Computed properties of LiBiZr2S6 (Pmm2)

This crystal was derived from LiBiZr2O6 (Pmm2; itself made from PbTiO3 by substitution) by replacing O by S.

How was it computed?
We optimised the atoms and lattice with plane-wave PBEsol in VASP, keeping the symmetry. We then ran the hybrid HSE06@PBE (GPAW) on the result.

Computing times, on virtual CPUs of a shared server
Method | k-points | One run
PBEsol (VASP) | 5×3×5 | not given
r2SCAN (VASP) | 5×3×5 | not given
HSE06@PBE (GPAW) | 3×1×3 | 50 s on 4 CPUs
One run is the wall time to compute the 10-atom cell from scratch, at fixed geometry with those k-points, plus any analysis of its bands, orbitals and charges, which differs between methods.

An atom moved by 1.1 Å as the cell relaxed, so its bonds may not be those that it was built with. The cell's proportions changed by 41% as it relaxed. A machine-learned potential finds that this structure, once disturbed, distorts and gains at least 6 meV per atom. The HSE06@PBE k-mesh misses a band edge, which was reached by a step of 0.62 eV along the PBEsol bands. Spin-orbit coupling is left out of the properties listed below, though the crystal holds Bi. The formation energy's elemental references include the S8 molecule.

Where are the atoms?
The crystal is orthorhombic (Pmm2). Its primitive cell in fractional coordinates:
a, b, c = 4.145, 9.839, 6.22 Å; α, β, γ = 90°, 90°, 90°
Li 0 0.5 0.5591
S 0.5 0 0.5697
S 0 0.265 0.6407
S 0.5 0.1718 0.0643
S 0.5 0.5 0.3527
S 0 0.735 0.6407
S 0.5 0.8282 0.0643
Zr 0.5 0.2485 0.4239
Zr 0.5 0.7515 0.4239
Bi 0 0 0.8803

What does the calculation predict?
Band gap (eV): PBEsol gives 1.11, HSE06@PBE gives 2.17
Formation energy (eV/atom): PBEsol gives −1.088
Volume per atom (Å³): PBEsol gives 25.37
Harmonic-mean electron mass (m_e): PBEsol gives 0.557

In PBEsol the gap is indirect; the valence edge is mainly S p; the conduction edge is mainly Zr d and Bi p.

What is known of its stability?
At 0 K, the machine-learned potential MACE-MPA-0+D3(BJ) finds it unstable, with imaginary vibration at the zone centre (down to 33i cm⁻¹).